Relaxed structures: Mg4CuGa

Biaxial strain was applied to Mg4CuGa in the (100) plane. Positive strain is tensile. The atoms and the rest of the lattice relaxed, so that the only stress is the imposed one.

Mg4CuGa (I422), relaxed in r2SCAN (our DFT code):
{"group": "I422", "cell": {"a": 6.616, "c": 5.173}, "sites": [["Cu", "2a", 0, 0, 0], ["Ga", "2b", 0, 0, 0.5], ["Mg", "8j", 0.1627, 0.3373, 0.75]]}

Mg4CuGa (I422), relaxed in optB86b-vdW (VASP):
{"group": "I422", "cell": {"a": 6.634, "c": 5.172}, "sites": [["Cu", "2a", 0, 0, 0], ["Ga", "2b", 0, 0, 0.5], ["Mg", "8j", 0.1611, 0.3389, 0.75]]}

Mg4CuGa (I422), relaxed in MS-B86bl (VASP):
{"group": "I422", "cell": {"a": 6.713, "c": 5.161}, "sites": [["Cu", "2a", 0, 0, 0], ["Ga", "2b", 0, 0, 0.5], ["Mg", "8j", 0.1609, 0.3391, 0.75]]}

Mg4CuGa (I422), relaxed in HSE03 (our DFT code):
{"group": "I422", "cell": {"a": 6.649, "c": 5.272}, "sites": [["Cu", "2a", 0, 0, 0], ["Ga", "2b", 0, 0, 0.5], ["Mg", "8j", 0.1639, 0.3361, 0.75]]}

Mg4CuGa (I422), relaxed in HSE06 (our DFT code):
{"group": "I422", "cell": {"a": 6.639, "c": 5.278}, "sites": [["Cu", "2a", 0, 0, 0], ["Ga", "2b", 0, 0, 0.5], ["Mg", "8j", 0.1643, 0.3357, 0.75]]}

Mg4CuGa (I422), relaxed in LDA (SIESTA):
{"group": "I422", "cell": {"a": 6.533, "c": 5.067}, "sites": [["Cu", "2a", 0, 0, 0], ["Ga", "2b", 0, 0, 0.5], ["Mg", "8j", 0.1609, 0.3391, 0.75]]}

Mg4CuGa (I422), -3% biaxial strain in the (100) plane, relaxed in r2SCAN (our DFT code):
{"group": "I222", "cell": {"a": 5.018, "b": 6.417, "c": 6.884}, "sites": [["Cu", "2a", 0, 0, 0], ["Ga", "2b", 0, 0.5, 0.5], ["Mg", "8k", 0.2482, 0.3454, 0.1639]]}

Mg4CuGa (I422), -3% biaxial strain in the (100) plane, relaxed in PBEsol (our DFT code):
{"group": "I222", "cell": {"a": 4.973, "b": 6.427, "c": 6.888}, "sites": [["Cu", "2a", 0, 0, 0], ["Ga", "2b", 0, 0.5, 0.5], ["Mg", "8k", 0.2482, 0.3463, 0.1625]]}

Mg4CuGa (I422), -3% biaxial strain in the (100) plane, relaxed in r2SCAN+SOC (our DFT code):
{"group": "I222", "cell": {"a": 5.018, "b": 6.417, "c": 6.883}, "sites": [["Cu", "2a", 0, 0, 0], ["Ga", "2b", 0, 0.5, 0.5], ["Mg", "8k", 0.2483, 0.3454, 0.1639]]}

Mg4CuGa (I422), -3% biaxial strain in the (100) plane, relaxed in HSE03 (our DFT code):
{"group": "I222", "cell": {"a": 5.12, "b": 6.449, "c": 6.951}, "sites": [["Cu", "2a", 0, 0, 0], ["Ga", "2b", 0, 0.5, 0.5], ["Mg", "8k", 0.2473, 0.3463, 0.164]]}

Mg4CuGa (I422), -3% biaxial strain in the (100) plane, relaxed in HSE06 (our DFT code):
{"group": "I222", "cell": {"a": 5.123, "b": 6.44, "c": 6.95}, "sites": [["Cu", "2a", 0, 0, 0], ["Ga", "2b", 0, 0.5, 0.5], ["Mg", "8k", 0.2472, 0.3463, 0.1642]]}

Mg4CuGa (I422), -3% biaxial strain in the (100) plane, relaxed in LDA (SIESTA):
{"group": "I222", "cell": {"a": 4.914, "b": 6.337, "c": 6.783}, "sites": [["Cu", "2a", 0, 0, 0], ["Ga", "2b", 0, 0.5, 0.5], ["Mg", "8k", 0.2487, 0.3466, 0.1621]]}

Mg4CuGa (I422), -1.5% biaxial strain in the (100) plane, relaxed in r2SCAN (our DFT code):
{"group": "I222", "cell": {"a": 5.096, "b": 6.517, "c": 6.75}, "sites": [["Cu", "2a", 0, 0, 0], ["Ga", "2b", 0, 0.5, 0.5], ["Mg", "8k", 0.2492, 0.3414, 0.1636]]}

Mg4CuGa (I422), -1.5% biaxial strain in the (100) plane, relaxed in PBEsol (our DFT code):
{"group": "I222", "cell": {"a": 5.05, "b": 6.526, "c": 6.764}, "sites": [["Cu", "2a", 0, 0, 0], ["Ga", "2b", 0, 0.5, 0.5], ["Mg", "8k", 0.2491, 0.3426, 0.1622]]}

Mg4CuGa (I422), -1.5% biaxial strain in the (100) plane, relaxed in r2SCAN+SOC (our DFT code):
{"group": "I222", "cell": {"a": 5.095, "b": 6.516, "c": 6.75}, "sites": [["Cu", "2a", 0, 0, 0], ["Ga", "2b", 0, 0.5, 0.5], ["Mg", "8k", 0.2492, 0.3414, 0.1636]]}

Mg4CuGa (I422), -1.5% biaxial strain in the (100) plane, relaxed in HSE03 (our DFT code):
{"group": "I222", "cell": {"a": 5.199, "b": 6.549, "c": 6.806}, "sites": [["Cu", "2a", 0, 0, 0], ["Ga", "2b", 0, 0.5, 0.5], ["Mg", "8k", 0.2484, 0.3412, 0.1643]]}

Mg4CuGa (I422), -1.5% biaxial strain in the (100) plane, relaxed in HSE06 (our DFT code):
{"group": "I222", "cell": {"a": 5.202, "b": 6.54, "c": 6.799}, "sites": [["Cu", "2a", 0, 0, 0], ["Ga", "2b", 0, 0.5, 0.5], ["Mg", "8k", 0.2483, 0.341, 0.1646]]}

Mg4CuGa (I422), -1.5% biaxial strain in the (100) plane, relaxed in LDA (SIESTA):
{"group": "I222", "cell": {"a": 4.99, "b": 6.435, "c": 6.664}, "sites": [["Cu", "2a", 0, 0, 0], ["Ga", "2b", 0, 0.5, 0.5], ["Mg", "8k", 0.2493, 0.343, 0.1616]]}

Mg4CuGa (I422), +1.5% biaxial strain in the (100) plane, relaxed in r2SCAN (our DFT code):
{"group": "I222", "cell": {"a": 5.251, "b": 6.484, "c": 6.715}, "sites": [["Cu", "2a", 0, 0, 0], ["Ga", "2b", 0, 0.5, 0.5], ["Mg", "8k", 0.249, 0.3384, 0.1666]]}

Mg4CuGa (I422), +1.5% biaxial strain in the (100) plane, relaxed in PBEsol (our DFT code):
{"group": "I222", "cell": {"a": 5.204, "b": 6.484, "c": 6.725}, "sites": [["Cu", "2a", 0, 0, 0], ["Ga", "2b", 0, 0.5, 0.5], ["Mg", "8k", 0.249, 0.3396, 0.1656]]}

Mg4CuGa (I422), +1.5% biaxial strain in the (100) plane, relaxed in r2SCAN+SOC (our DFT code):
{"group": "I222", "cell": {"a": 5.251, "b": 6.483, "c": 6.715}, "sites": [["Cu", "2a", 0, 0, 0], ["Ga", "2b", 0, 0.5, 0.5], ["Mg", "8k", 0.249, 0.3384, 0.1666]]}

Mg4CuGa (I422), +1.5% biaxial strain in the (100) plane, relaxed in HSE03 (our DFT code):
{"group": "I222", "cell": {"a": 5.357, "b": 6.498, "c": 6.748}, "sites": [["Cu", "2a", 0, 0, 0], ["Ga", "2b", 0, 0.5, 0.5], ["Mg", "8k", 0.2489, 0.3372, 0.1685]]}

Mg4CuGa (I422), +1.5% biaxial strain in the (100) plane, relaxed in HSE06 (our DFT code):
{"group": "I222", "cell": {"a": 5.36, "b": 6.489, "c": 6.739}, "sites": [["Cu", "2a", 0, 0, 0], ["Ga", "2b", 0, 0.5, 0.5], ["Mg", "8k", 0.2489, 0.3368, 0.1689]]}

Mg4CuGa (I422), +1.5% biaxial strain in the (100) plane, relaxed in LDA (SIESTA):
{"group": "I222", "cell": {"a": 5.142, "b": 6.404, "c": 6.631}, "sites": [["Cu", "2a", 0, 0, 0], ["Ga", "2b", 0, 0.5, 0.5], ["Mg", "8k", 0.2493, 0.3402, 0.1646]]}

Mg4CuGa (I422), +3% biaxial strain in the (100) plane, relaxed in r2SCAN (our DFT code):
{"group": "I222", "cell": {"a": 5.329, "b": 6.37, "c": 6.814}, "sites": [["Cu", "2a", 0, 0, 0], ["Ga", "2b", 0, 0.5, 0.5], ["Mg", "8k", 0.2484, 0.3398, 0.17]]}

Mg4CuGa (I422), +3% biaxial strain in the (100) plane, relaxed in PBEsol (our DFT code):
{"group": "I222", "cell": {"a": 5.281, "b": 6.369, "c": 6.824}, "sites": [["Cu", "2a", 0, 0, 0], ["Ga", "2b", 0, 0.5, 0.5], ["Mg", "8k", 0.2484, 0.3409, 0.169]]}

Mg4CuGa (I422), +3% biaxial strain in the (100) plane, relaxed in optB86b-vdW (VASP):
{"group": "I222", "cell": {"a": 5.327, "b": 6.384, "c": 6.833}, "sites": [["Cu", "2a", 0, 0, 0], ["Ga", "2b", 0, 0.5, 0.5], ["Mg", "8k", 0.2482, 0.3413, 0.1686]]}

Mg4CuGa (I422), +3% biaxial strain in the (100) plane, relaxed in r2SCAN+SOC (our DFT code):
{"group": "I222", "cell": {"a": 5.328, "b": 6.369, "c": 6.814}, "sites": [["Cu", "2a", 0, 0, 0], ["Ga", "2b", 0, 0.5, 0.5], ["Mg", "8k", 0.2484, 0.3398, 0.1701]]}

Mg4CuGa (I422), +3% biaxial strain in the (100) plane, relaxed in MS-B86bl (VASP):
{"group": "I222", "cell": {"a": 5.316, "b": 6.439, "c": 6.915}, "sites": [["Cu", "2a", 0, 0, 0], ["Ga", "2b", 0, 0.5, 0.5], ["Mg", "8k", 0.2482, 0.3413, 0.1687]]}

Mg4CuGa (I422), +3% biaxial strain in the (100) plane, relaxed in HSE03 (our DFT code):
{"group": "I222", "cell": {"a": 5.436, "b": 6.383, "c": 6.848}, "sites": [["Cu", "2a", 0, 0, 0], ["Ga", "2b", 0, 0.5, 0.5], ["Mg", "8k", 0.2485, 0.3387, 0.1717]]}

Mg4CuGa (I422), +3% biaxial strain in the (100) plane, relaxed in HSE06 (our DFT code):
{"group": "I222", "cell": {"a": 5.44, "b": 6.376, "c": 6.838}, "sites": [["Cu", "2a", 0, 0, 0], ["Ga", "2b", 0, 0.5, 0.5], ["Mg", "8k", 0.2485, 0.3383, 0.1721]]}

Mg4CuGa (I422), +3% biaxial strain in the (100) plane, relaxed in LDA (SIESTA):
{"group": "I222", "cell": {"a": 5.218, "b": 6.291, "c": 6.729}, "sites": [["Cu", "2a", 0, 0, 0], ["Ga", "2b", 0, 0.5, 0.5], ["Mg", "8k", 0.2489, 0.3414, 0.1678]]}

Mg4CuGa (I422), +3% biaxial strain in the (100) plane, other dimensions held, relaxed in r2SCAN (our DFT code):
{"group": "I222", "cell": {"a": 5.329, "b": 6.616, "c": 6.814}, "sites": [["Cu", "2a", 0, 0, 0], ["Ga", "2b", 0, 0.5, 0.5], ["Mg", "8k", 0.2491, 0.3369, 0.1673]]}

Mg4CuGa (I422), +3% biaxial strain in the (100) plane, other dimensions held, relaxed in PBEsol (our DFT code):
{"group": "I222", "cell": {"a": 5.281, "b": 6.626, "c": 6.824}, "sites": [["Cu", "2a", 0, 0, 0], ["Ga", "2b", 0, 0.5, 0.5], ["Mg", "8k", 0.2491, 0.3381, 0.166]]}

Mg4CuGa (I422), +3% biaxial strain in the (100) plane, other dimensions held, relaxed in r2SCAN+SOC (our DFT code):
{"group": "I222", "cell": {"a": 5.328, "b": 6.615, "c": 6.814}, "sites": [["Cu", "2a", 0, 0, 0], ["Ga", "2b", 0, 0.5, 0.5], ["Mg", "8k", 0.2491, 0.3369, 0.1673]]}

Mg4CuGa (I422), +3% biaxial strain in the (100) plane, other dimensions held, relaxed in HSE03 (our DFT code):
{"group": "I222", "cell": {"a": 5.436, "b": 6.648, "c": 6.848}, "sites": [["Cu", "2a", 0, 0, 0], ["Ga", "2b", 0, 0.5, 0.5], ["Mg", "8k", 0.2491, 0.3351, 0.1691]]}

Mg4CuGa (I422), +3% biaxial strain in the (100) plane, other dimensions held, relaxed in HSE06 (our DFT code):
{"group": "I222", "cell": {"a": 5.44, "b": 6.639, "c": 6.838}, "sites": [["Cu", "2a", 0, 0, 0], ["Ga", "2b", 0, 0.5, 0.5], ["Mg", "8k", 0.2492, 0.3347, 0.1696]]}

Mg4CuGa (I422), +3% biaxial strain in the (100) plane, other dimensions held, relaxed in LDA (SIESTA):
{"group": "I222", "cell": {"a": 5.218, "b": 6.533, "c": 6.729}, "sites": [["Cu", "2a", 0, 0, 0], ["Ga", "2b", 0, 0.5, 0.5], ["Mg", "8k", 0.2494, 0.3389, 0.165]]}
